Relaxed structures: TiRu5Al4

Hydrostatic pressure was applied to TiRu5Al4. The atoms and the lattice relaxed at each pressure.

TiRu5Al4 (P4/mmm), relaxed in PBEsol (VASP):
{"group": "P4/mmm", "cell": {"a": 2.999, "c": 14.883}, "sites": [["Al", "2g", 0, 0, 0.2022], ["Al", "2g", 0, 0, 0.4005], ["Ru", "1d", 0.5, 0.5, 0.5], ["Ru", "2h", 0.5, 0.5, 0.1013], ["Ru", "2h", 0.5, 0.5, 0.3006], ["Ti", "1a", 0, 0, 0]]}

TiRu5Al4 (P4/mmm), relaxed in MS-PBEl (VASP):
{"group": "P4/mmm", "cell": {"a": 3.013, "c": 14.963}, "sites": [["Al", "2g", 0, 0, 0.2026], ["Al", "2g", 0, 0, 0.4008], ["Ru", "1d", 0.5, 0.5, 0.5], ["Ru", "2h", 0.5, 0.5, 0.1022], ["Ru", "2h", 0.5, 0.5, 0.3013], ["Ti", "1a", 0, 0, 0]]}

TiRu5Al4 (P4/mmm), at 2.5 GPa, relaxed in r2SCAN (VASP):
{"group": "P4/mmm", "cell": {"a": 2.999, "c": 14.88}, "sites": [["Al", "2g", 0, 0, 0.2028], ["Al", "2g", 0, 0, 0.4008], ["Ru", "1d", 0.5, 0.5, 0.5], ["Ru", "2h", 0.5, 0.5, 0.1022], ["Ru", "2h", 0.5, 0.5, 0.3012], ["Ti", "1a", 0, 0, 0]]}

TiRu5Al4 (P4/mmm), at 2.5 GPa, relaxed in PBEsol (VASP):
{"group": "P4/mmm", "cell": {"a": 2.988, "c": 14.829}, "sites": [["Al", "2g", 0, 0, 0.2023], ["Al", "2g", 0, 0, 0.4005], ["Ru", "1d", 0.5, 0.5, 0.5], ["Ru", "2h", 0.5, 0.5, 0.1014], ["Ru", "2h", 0.5, 0.5, 0.3007], ["Ti", "1a", 0, 0, 0]]}

TiRu5Al4 (P4/mmm), at 2.5 GPa, relaxed in MS-PBEl (VASP):
{"group": "P4/mmm", "cell": {"a": 3.002, "c": 14.909}, "sites": [["Al", "2g", 0, 0, 0.2026], ["Al", "2g", 0, 0, 0.4008], ["Ru", "1d", 0.5, 0.5, 0.5], ["Ru", "2h", 0.5, 0.5, 0.1023], ["Ru", "2h", 0.5, 0.5, 0.3013], ["Ti", "1a", 0, 0, 0]]}

TiRu5Al4 (P4/mmm), at 5 GPa, relaxed in r2SCAN (VASP):
{"group": "P4/mmm", "cell": {"a": 2.988, "c": 14.829}, "sites": [["Al", "2g", 0, 0, 0.2029], ["Al", "2g", 0, 0, 0.4008], ["Ru", "1d", 0.5, 0.5, 0.5], ["Ru", "2h", 0.5, 0.5, 0.1023], ["Ru", "2h", 0.5, 0.5, 0.3012], ["Ti", "1a", 0, 0, 0]]}

TiRu5Al4 (P4/mmm), at 5 GPa, relaxed in PBEsol (VASP):
{"group": "P4/mmm", "cell": {"a": 2.978, "c": 14.777}, "sites": [["Al", "2g", 0, 0, 0.2023], ["Al", "2g", 0, 0, 0.4005], ["Ru", "1d", 0.5, 0.5, 0.5], ["Ru", "2h", 0.5, 0.5, 0.1014], ["Ru", "2h", 0.5, 0.5, 0.3007], ["Ti", "1a", 0, 0, 0]]}

TiRu5Al4 (P4/mmm), at 5 GPa, relaxed in MS-PBEl (VASP):
{"group": "P4/mmm", "cell": {"a": 2.991, "c": 14.858}, "sites": [["Al", "2g", 0, 0, 0.2027], ["Al", "2g", 0, 0, 0.4008], ["Ru", "1d", 0.5, 0.5, 0.5], ["Ru", "2h", 0.5, 0.5, 0.1023], ["Ru", "2h", 0.5, 0.5, 0.3013], ["Ti", "1a", 0, 0, 0]]}

TiRu5Al4 (P4/mmm), at 10 GPa, relaxed in r2SCAN (VASP):
{"group": "P4/mmm", "cell": {"a": 2.969, "c": 14.732}, "sites": [["Al", "2g", 0, 0, 0.203], ["Al", "2g", 0, 0, 0.4008], ["Ru", "1d", 0.5, 0.5, 0.5], ["Ru", "2h", 0.5, 0.5, 0.1024], ["Ru", "2h", 0.5, 0.5, 0.3013], ["Ti", "1a", 0, 0, 0]]}

TiRu5Al4 (P4/mmm), at 10 GPa, relaxed in PBEsol (VASP):
{"group": "P4/mmm", "cell": {"a": 2.958, "c": 14.681}, "sites": [["Al", "2g", 0, 0, 0.2025], ["Al", "2g", 0, 0, 0.4005], ["Ru", "1d", 0.5, 0.5, 0.5], ["Ru", "2h", 0.5, 0.5, 0.1015], ["Ru", "2h", 0.5, 0.5, 0.3008], ["Ti", "1a", 0, 0, 0]]}

TiRu5Al4 (P4/mmm), at 10 GPa, relaxed in MS-PBEl (VASP):
{"group": "P4/mmm", "cell": {"a": 2.971, "c": 14.762}, "sites": [["Al", "2g", 0, 0, 0.2027], ["Al", "2g", 0, 0, 0.4008], ["Ru", "1d", 0.5, 0.5, 0.5], ["Ru", "2h", 0.5, 0.5, 0.1023], ["Ru", "2h", 0.5, 0.5, 0.3012], ["Ti", "1a", 0, 0, 0]]}
